Relaxed structures: ScTaO4

In ScTaO4, one Sc atom in 8 was replaced by K, Ni or Ir. All runs used one cell of 48 atoms, in which the atoms and the lattice relaxed.

K substituting for Sc in ScTaO4 (P2/c), 1 in 8, spin-polarized, relaxed in HSE06:
{"group": "C2", "cell": {"a": 13.925, "b": 11.481, "c": 9.654, "beta": 131.75}, "sites": [["K", "2a", 0, 0.4902, 0], ["O", "4c", 0.0747, 0.8195, 0.1981], ["O", "4c", 0.0755, 0.8156, 0.6857], ["O", "4c", 0.0819, 0.3155, 0.6946], ["O", "4c", 0.0839, 0.3083, 0.2114], ["O", "4c", 0.0864, 0.07, 0.2233], ["O", "4c", 0.0902, 0.5687, 0.7362], ["O", "4c", 0.0936, 0.068, 0.7392], ["O", "4c", 0.1204, 0.5997, 0.2858], ["O", "4c", 0.146, 0.1739, 0.5043], ["O", "4c", 0.1525, 0.6746, 0.5133], ["O", "4c", 0.1545, 0.6772, 0.0155], ["O", "4c", 0.1591, 0.1794, 0.0177], ["O", "4c", 0.1715, 0.933, 0.5525], ["O", "4c", 0.1729, 0.9314, 0.0626], ["O", "4c", 0.1745, 0.4316, 0.557], ["O", "4c", 0.1937, 0.4247, 0.0627], ["Sc", "2a", 0, 0.9561, 0], ["Sc", "2b", 0, 0.4598, 0.5], ["Sc", "2b", 0, 0.9667, 0.5], ["Sc", "4c", 0.2408, 0.2941, 0.2393], ["Sc", "4c", 0.2495, 0.7817, 0.2593], ["Ta", "4c", 0.0063, 0.2149, 0.7544], ["Ta", "4c", 0.0106, 0.7164, 0.7575], ["Ta", "4c", 0.2328, 0.0321, 0.4732], ["Ta", "4c", 0.2471, 0.0334, 0.0033]]}

K substituting for Sc in ScTaO4 (P2/c), 1 in 8, spin-polarized, relaxed in PBEsol:
{"group": "C2", "cell": {"a": 13.84, "b": 11.413, "c": 9.633, "beta": 131.7}, "sites": [["K", "2a", 0, 0.4911, 0], ["O", "4c", 0.0736, 0.8247, 0.1996], ["O", "4c", 0.0745, 0.8168, 0.6835], ["O", "4c", 0.0831, 0.3111, 0.2115], ["O", "4c", 0.0849, 0.5665, 0.732], ["O", "4c", 0.0867, 0.0724, 0.2232], ["O", "4c", 0.0868, 0.3149, 0.6974], ["O", "4c", 0.0974, 0.0668, 0.744], ["O", "4c", 0.1292, 0.6085, 0.2805], ["O", "4c", 0.1384, 0.1731, 0.5], ["O", "4c", 0.1521, 0.6758, 0.0128], ["O", "4c", 0.1552, 0.6757, 0.5169], ["O", "4c", 0.1616, 0.1768, 0.023], ["O", "4c", 0.1715, 0.9333, 0.5536], ["O", "4c", 0.1735, 0.4304, 0.553], ["O", "4c", 0.1742, 0.929, 0.0668], ["O", "4c", 0.1911, 0.4202, 0.0588], ["Sc", "2a", 0, 0.9592, 0], ["Sc", "2b", 0, 0.4554, 0.5], ["Sc", "2b", 0, 0.9714, 0.5], ["Sc", "4c", 0.2416, 0.2928, 0.2426], ["Sc", "4c", 0.2451, 0.7755, 0.2596], ["Ta", "4c", 0.0079, 0.7164, 0.7536], ["Ta", "4c", 0.0104, 0.2158, 0.7592], ["Ta", "4c", 0.2338, 0.0343, 0.4745], ["Ta", "4c", 0.2498, 0.0306, 0.0079]]}

K substituting for Sc in ScTaO4 (P2/c), 1 in 8, spin-polarized, relaxed in r2SCAN:
{"group": "C2", "cell": {"a": 13.913, "b": 11.47, "c": 9.656, "beta": 131.73}, "sites": [["K", "2a", 0, 0.4915, 0], ["O", "4c", 0.0745, 0.8218, 0.1994], ["O", "4c", 0.0754, 0.8162, 0.6854], ["O", "4c", 0.0831, 0.3102, 0.2112], ["O", "4c", 0.0841, 0.3154, 0.6964], ["O", "4c", 0.0867, 0.0712, 0.223], ["O", "4c", 0.0881, 0.5679, 0.7342], ["O", "4c", 0.0957, 0.0676, 0.7415], ["O", "4c", 0.1244, 0.6031, 0.2842], ["O", "4c", 0.1422, 0.1735, 0.5019], ["O", "4c", 0.1529, 0.6765, 0.0142], ["O", "4c", 0.1537, 0.6753, 0.5152], ["O", "4c", 0.1601, 0.1781, 0.0201], ["O", "4c", 0.1713, 0.933, 0.5524], ["O", "4c", 0.1734, 0.9301, 0.0638], ["O", "4c", 0.1741, 0.4309, 0.5551], ["O", "4c", 0.1921, 0.4226, 0.0603], ["Sc", "2a", 0, 0.9575, 0], ["Sc", "2b", 0, 0.4584, 0.5], ["Sc", "2b", 0, 0.9692, 0.5], ["Sc", "4c", 0.2408, 0.2933, 0.2406], ["Sc", "4c", 0.2478, 0.7784, 0.2597], ["Ta", "4c", 0.0083, 0.2157, 0.7569], ["Ta", "4c", 0.0097, 0.7167, 0.7559], ["Ta", "4c", 0.233, 0.0324, 0.4732], ["Ta", "4c", 0.2483, 0.0317, 0.0053]]}

K substituting for Sc in ScTaO4 (P2/c), 1 in 8, spin-polarized, relaxed in r2SCAN+rVV10:
{"group": "C2", "cell": {"a": 13.869, "b": 11.405, "c": 9.64, "beta": 131.73}, "sites": [["K", "2a", 0, 0.4929, 0], ["O", "4c", 0.0747, 0.8236, 0.2008], ["O", "4c", 0.0755, 0.8172, 0.6851], ["O", "4c", 0.0829, 0.3122, 0.2117], ["O", "4c", 0.0856, 0.3156, 0.6974], ["O", "4c", 0.0869, 0.0725, 0.2223], ["O", "4c", 0.0871, 0.568, 0.7328], ["O", "4c", 0.0975, 0.0677, 0.7436], ["O", "4c", 0.1269, 0.6053, 0.2837], ["O", "4c", 0.1393, 0.1724, 0.5002], ["O", "4c", 0.152, 0.6756, 0.0135], ["O", "4c", 0.1542, 0.6751, 0.5153], ["O", "4c", 0.1606, 0.177, 0.022], ["O", "4c", 0.1709, 0.9324, 0.5522], ["O", "4c", 0.1735, 0.9286, 0.0642], ["O", "4c", 0.1737, 0.43, 0.5541], ["O", "4c", 0.1901, 0.4208, 0.0578], ["Sc", "2a", 0, 0.9584, 0], ["Sc", "2b", 0, 0.4576, 0.5], ["Sc", "2b", 0, 0.9716, 0.5], ["Sc", "4c", 0.2409, 0.2927, 0.2418], ["Sc", "4c", 0.247, 0.7763, 0.2602], ["Ta", "4c", 0.0095, 0.7174, 0.7552], ["Ta", "4c", 0.0096, 0.2164, 0.7589], ["Ta", "4c", 0.2326, 0.0323, 0.4726], ["Ta", "4c", 0.2493, 0.0305, 0.0067]]}

Ni substituting for Sc in ScTaO4 (P2/c), 1 in 8, spin-polarized, relaxed in HSE06:
{"group": "C2", "cell": {"a": 13.817, "b": 11.346, "c": 9.543, "beta": 132.52}, "sites": [["Ni", "2a", 0, 0.4543, 0], ["O", "4c", 0.0749, 0.3188, 0.191], ["O", "4c", 0.0768, 0.3169, 0.6949], ["O", "4c", 0.077, 0.8167, 0.1936], ["O", "4c", 0.0802, 0.8162, 0.6989], ["O", "4c", 0.0849, 0.5664, 0.2205], ["O", "4c", 0.0913, 0.0713, 0.732], ["O", "4c", 0.0932, 0.5718, 0.7349], ["O", "4c", 0.0949, 0.072, 0.2375], ["O", "4c", 0.156, 0.6781, 0.5107], ["O", "4c", 0.1568, 0.1778, 0.0158], ["O", "4c", 0.1598, 0.1788, 0.5189], ["O", "4c", 0.1621, 0.6805, 0.02], ["O", "4c", 0.1659, 0.4361, 0.0531], ["O", "4c", 0.1717, 0.4341, 0.5528], ["O", "4c", 0.1723, 0.9341, 0.0528], ["O", "4c", 0.1727, 0.9325, 0.5558], ["Sc", "2a", 0, 0.9651, 0], ["Sc", "2b", 0, 0.4637, 0.5], ["Sc", "2b", 0, 0.9607, 0.5], ["Sc", "4c", 0.2478, 0.2872, 0.2488], ["Sc", "4c", 0.2494, 0.2899, 0.7494], ["Ta", "4c", 0.0004, 0.2129, 0.2501], ["Ta", "4c", 0.0027, 0.7132, 0.7555], ["Ta", "4c", 0.2462, 0.5368, 0.4918], ["Ta", "4c", 0.2488, 0.5361, 0.0023]]}

Ni substituting for Sc in ScTaO4 (P2/c), 1 in 8, spin-polarized, relaxed in PBEsol (doubtful):
{"group": "C2", "cell": {"a": 13.74, "b": 11.309, "c": 9.539, "beta": 132.52}, "sites": [["Ni", "2a", 0, 0.4496, 0], ["O", "4c", 0.0741, 0.3196, 0.1915], ["O", "4c", 0.0772, 0.8197, 0.1938], ["O", "4c", 0.0777, 0.3183, 0.6953], ["O", "4c", 0.0833, 0.8176, 0.7023], ["O", "4c", 0.0857, 0.5683, 0.2218], ["O", "4c", 0.0927, 0.0709, 0.7316], ["O", "4c", 0.0936, 0.5723, 0.7347], ["O", "4c", 0.0956, 0.0731, 0.2372], ["O", "4c", 0.1557, 0.6786, 0.5116], ["O", "4c", 0.1573, 0.4375, 0.0498], ["O", "4c", 0.1585, 0.1763, 0.0164], ["O", "4c", 0.1589, 0.178, 0.5197], ["O", "4c", 0.1616, 0.6805, 0.0207], ["O", "4c", 0.1714, 0.4331, 0.553], ["O", "4c", 0.1722, 0.9329, 0.0509], ["O", "4c", 0.1724, 0.9302, 0.5555], ["Sc", "2a", 0, 0.9677, 0], ["Sc", "2b", 0, 0.4648, 0.5], ["Sc", "2b", 0, 0.9599, 0.5], ["Sc", "4c", 0.2468, 0.2848, 0.2492], ["Sc", "4c", 0.2496, 0.2898, 0.7491], ["Ta", "4c", 0.0001, 0.2122, 0.7491], ["Ta", "4c", 0.0023, 0.7141, 0.7562], ["Ta", "4c", 0.2448, 0.5362, 0.4889], ["Ta", "4c", 0.247, 0.5351, 0.0022]]}

Ni substituting for Sc in ScTaO4 (P2/c), 1 in 8, spin-polarized, relaxed in r2SCAN:
{"group": "C2", "cell": {"a": 13.847, "b": 11.366, "c": 9.553, "beta": 132.6}, "sites": [["Ni", "2a", 0, 0.4567, 0], ["O", "4c", 0.0754, 0.319, 0.1921], ["O", "4c", 0.077, 0.3175, 0.6953], ["O", "4c", 0.0774, 0.8164, 0.1942], ["O", "4c", 0.0804, 0.8168, 0.6992], ["O", "4c", 0.0843, 0.5662, 0.2191], ["O", "4c", 0.091, 0.0716, 0.7313], ["O", "4c", 0.0929, 0.5719, 0.7346], ["O", "4c", 0.0949, 0.0717, 0.237], ["O", "4c", 0.1559, 0.6778, 0.5111], ["O", "4c", 0.1563, 0.1778, 0.0161], ["O", "4c", 0.1601, 0.1786, 0.5195], ["O", "4c", 0.1622, 0.6801, 0.0205], ["O", "4c", 0.1675, 0.4352, 0.0534], ["O", "4c", 0.1713, 0.4338, 0.552], ["O", "4c", 0.1718, 0.9336, 0.0524], ["O", "4c", 0.1724, 0.9323, 0.5551], ["Sc", "2a", 0, 0.965, 0], ["Sc", "2b", 0, 0.4643, 0.5], ["Sc", "2b", 0, 0.9615, 0.5], ["Sc", "4c", 0.2472, 0.2872, 0.2482], ["Sc", "4c", 0.2493, 0.2894, 0.7496], ["Ta", "4c", 0.0004, 0.2139, 0.2499], ["Ta", "4c", 0.003, 0.7138, 0.7551], ["Ta", "4c", 0.2469, 0.5365, 0.493], ["Ta", "4c", 0.2492, 0.5353, 0.003]]}

Ni substituting for Sc in ScTaO4 (P2/c), 1 in 8, spin-polarized, relaxed in r2SCAN+rVV10:
{"group": "C2", "cell": {"a": 13.815, "b": 11.323, "c": 9.534, "beta": 132.61}, "sites": [["Ni", "2a", 0, 0.4563, 0], ["O", "4c", 0.0758, 0.3197, 0.1925], ["O", "4c", 0.0773, 0.3183, 0.6957], ["O", "4c", 0.0775, 0.8173, 0.1943], ["O", "4c", 0.081, 0.8174, 0.6998], ["O", "4c", 0.0841, 0.5666, 0.2183], ["O", "4c", 0.091, 0.072, 0.7308], ["O", "4c", 0.0936, 0.5724, 0.7348], ["O", "4c", 0.0958, 0.0723, 0.2374], ["O", "4c", 0.1552, 0.6773, 0.5108], ["O", "4c", 0.1557, 0.1773, 0.0159], ["O", "4c", 0.1601, 0.1781, 0.5201], ["O", "4c", 0.1623, 0.6797, 0.0211], ["O", "4c", 0.1672, 0.4346, 0.0532], ["O", "4c", 0.1708, 0.4331, 0.5512], ["O", "4c", 0.1714, 0.933, 0.052], ["O", "4c", 0.1722, 0.9314, 0.5548], ["Sc", "2a", 0, 0.9661, 0], ["Sc", "2b", 0, 0.465, 0.5], ["Sc", "2b", 0, 0.9617, 0.5], ["Sc", "4c", 0.2474, 0.2862, 0.2484], ["Sc", "4c", 0.2494, 0.2893, 0.7496], ["Ta", "4c", 0.0006, 0.2142, 0.2503], ["Ta", "4c", 0.0032, 0.7142, 0.7557], ["Ta", "4c", 0.2464, 0.5361, 0.4921], ["Ta", "4c", 0.2493, 0.5349, 0.0033]]}

Ir substituting for Sc in ScTaO4 (P2/c), 1 in 8, relaxed in HSE06:
{"group": "C2", "cell": {"a": 13.857, "b": 11.367, "c": 9.562, "beta": 132.55}, "sites": [["Ir", "2a", 0, 0.4479, 0], ["O", "4c", 0.0756, 0.318, 0.1963], ["O", "4c", 0.0764, 0.8176, 0.1936], ["O", "4c", 0.0776, 0.316, 0.6944], ["O", "4c", 0.0794, 0.8154, 0.6974], ["O", "4c", 0.0861, 0.5688, 0.2233], ["O", "4c", 0.0907, 0.071, 0.7318], ["O", "4c", 0.0929, 0.5718, 0.7337], ["O", "4c", 0.0949, 0.072, 0.238], ["O", "4c", 0.1563, 0.1787, 0.0154], ["O", "4c", 0.1572, 0.6788, 0.5115], ["O", "4c", 0.1598, 0.1786, 0.5201], ["O", "4c", 0.1619, 0.6808, 0.0186], ["O", "4c", 0.1701, 0.4363, 0.0539], ["O", "4c", 0.1718, 0.4342, 0.5532], ["O", "4c", 0.1718, 0.9348, 0.0533], ["O", "4c", 0.1733, 0.933, 0.5566], ["Sc", "2a", 0, 0.966, 0], ["Sc", "2b", 0, 0.4628, 0.5], ["Sc", "2b", 0, 0.9594, 0.5], ["Sc", "4c", 0.2483, 0.2878, 0.2489], ["Sc", "4c", 0.249, 0.7901, 0.2492], ["Ta", "4c", 0.0004, 0.2108, 0.2541], ["Ta", "4c", 0.0018, 0.7132, 0.7548], ["Ta", "4c", 0.2461, 0.5367, 0.4924], ["Ta", "4c", 0.2492, 0.5377, 0.9997]]}

Ir substituting for Sc in ScTaO4 (P2/c), 1 in 8, relaxed in PBEsol:
{"group": "C2", "cell": {"a": 13.847, "b": 11.347, "c": 9.552, "beta": 132.7}, "sites": [["Ir", "2a", 0, 0.4476, 0], ["O", "4c", 0.0744, 0.3193, 0.1966], ["O", "4c", 0.0766, 0.8189, 0.194], ["O", "4c", 0.0786, 0.3165, 0.6947], ["O", "4c", 0.081, 0.8161, 0.6984], ["O", "4c", 0.0845, 0.5685, 0.2207], ["O", "4c", 0.0902, 0.0708, 0.7304], ["O", "4c", 0.0927, 0.572, 0.7322], ["O", "4c", 0.0952, 0.0722, 0.2377], ["O", "4c", 0.1565, 0.1785, 0.0162], ["O", "4c", 0.1577, 0.6789, 0.5121], ["O", "4c", 0.1607, 0.1781, 0.5223], ["O", "4c", 0.1622, 0.6805, 0.0196], ["O", "4c", 0.1687, 0.4369, 0.0527], ["O", "4c", 0.1707, 0.9336, 0.0524], ["O", "4c", 0.1711, 0.4332, 0.5527], ["O", "4c", 0.1733, 0.9321, 0.5568], ["Sc", "2a", 0, 0.9668, 0], ["Sc", "2b", 0, 0.4627, 0.5], ["Sc", "2b", 0, 0.959, 0.5], ["Sc", "4c", 0.2468, 0.288, 0.2477], ["Sc", "4c", 0.2484, 0.7899, 0.2486], ["Ta", "4c", 0.0007, 0.2105, 0.2559], ["Ta", "4c", 0.0021, 0.7139, 0.7548], ["Ta", "4c", 0.2456, 0.5362, 0.4918], ["Ta", "4c", 0.2496, 0.5374, 0.9992]]}

Ir substituting for Sc in ScTaO4 (P2/c), 1 in 8, relaxed in r2SCAN:
{"group": "C2", "cell": {"a": 13.876, "b": 11.382, "c": 9.573, "beta": 132.6}, "sites": [["Ir", "2a", 0, 0.448, 0], ["O", "4c", 0.0758, 0.3184, 0.1973], ["O", "4c", 0.0766, 0.8184, 0.1942], ["O", "4c", 0.078, 0.3165, 0.695], ["O", "4c", 0.0799, 0.8159, 0.698], ["O", "4c", 0.086, 0.5691, 0.2229], ["O", "4c", 0.0907, 0.0711, 0.7312], ["O", "4c", 0.0932, 0.572, 0.7334], ["O", "4c", 0.0953, 0.0723, 0.2379], ["O", "4c", 0.156, 0.1785, 0.0156], ["O", "4c", 0.157, 0.6787, 0.5116], ["O", "4c", 0.1598, 0.1783, 0.5209], ["O", "4c", 0.1616, 0.6805, 0.019], ["O", "4c", 0.17, 0.4361, 0.0535], ["O", "4c", 0.1713, 0.9342, 0.0526], ["O", "4c", 0.1714, 0.4336, 0.5526], ["O", "4c", 0.1733, 0.9325, 0.5563], ["Sc", "2a", 0, 0.9668, 0], ["Sc", "2b", 0, 0.4633, 0.5], ["Sc", "2b", 0, 0.9598, 0.5], ["Sc", "4c", 0.2482, 0.2871, 0.2489], ["Sc", "4c", 0.2488, 0.7896, 0.249], ["Ta", "4c", 0.0005, 0.211, 0.2549], ["Ta", "4c", 0.0019, 0.7138, 0.7549], ["Ta", "4c", 0.2461, 0.5362, 0.4924], ["Ta", "4c", 0.2494, 0.5373, 0.9995]]}

Ir substituting for Sc in ScTaO4 (P2/c), 1 in 8, relaxed in r2SCAN+rVV10:
{"group": "C2", "cell": {"a": 13.845, "b": 11.342, "c": 9.554, "beta": 132.61}, "sites": [["Ir", "2a", 0, 0.4483, 0], ["O", "4c", 0.0762, 0.319, 0.198], ["O", "4c", 0.0769, 0.8192, 0.1946], ["O", "4c", 0.0783, 0.3174, 0.6955], ["O", "4c", 0.0804, 0.8166, 0.6987], ["O", "4c", 0.0859, 0.5696, 0.2222], ["O", "4c", 0.0907, 0.0716, 0.7308], ["O", "4c", 0.0937, 0.5726, 0.7333], ["O", "4c", 0.0959, 0.0728, 0.2381], ["O", "4c", 0.1554, 0.178, 0.0154], ["O", "4c", 0.1566, 0.6782, 0.5115], ["O", "4c", 0.1598, 0.1777, 0.5215], ["O", "4c", 0.1616, 0.6801, 0.0194], ["O", "4c", 0.17, 0.4355, 0.0536], ["O", "4c", 0.1708, 0.9335, 0.0519], ["O", "4c", 0.1709, 0.4329, 0.5519], ["O", "4c", 0.1729, 0.9316, 0.5558], ["Sc", "2a", 0, 0.9676, 0], ["Sc", "2b", 0, 0.464, 0.5], ["Sc", "2b", 0, 0.96, 0.5], ["Sc", "4c", 0.2483, 0.2863, 0.249], ["Sc", "4c", 0.2488, 0.7894, 0.2489], ["Ta", "4c", 0.0007, 0.2114, 0.2553], ["Ta", "4c", 0.002, 0.7143, 0.7552], ["Ta", "4c", 0.2459, 0.5357, 0.492], ["Ta", "4c", 0.2496, 0.5369, 0.9998]]}
